Relaxed structures: Cu2In

In Cu2In, every Cu atom was replaced by Ni, Ag or Au. Each began in the structure of Cu2In, and the atoms and the lattice relaxed within its symmetry.

Cu2In (P63/mmc), unstable to distortion according to a learned potential, relaxed in PBE (VASP):
{"group": "P6_3/mmc", "cell": {"a": 4.481, "c": 5.364}, "sites": [["Cu", "2a", 0, 0, 0], ["Cu", "2d", "1/3", "2/3", 0.75], ["In", "2c", "1/3", "2/3", 0.25]]}

Ag2In (P63/mmc), unstable to distortion according to a learned potential, relaxed in PBE (VASP):
{"group": "P6_3/mmc", "cell": {"a": 4.839, "c": 5.857}, "sites": [["Ag", "2a", 0, 0, 0], ["Ag", "2d", "1/3", "2/3", 0.75], ["In", "2c", "1/3", "2/3", 0.25]]}

Ag2In (P63/mmc), held on the lattice of Cu2In, relaxed in PBE (VASP):
{"group": "P6_3/mmc", "cell": {"a": 4.481, "c": 5.364}, "sites": [["Ag", "2a", 0, 0, 0], ["Ag", "2d", "1/3", "2/3", 0.75], ["In", "2c", "1/3", "2/3", 0.25]]}
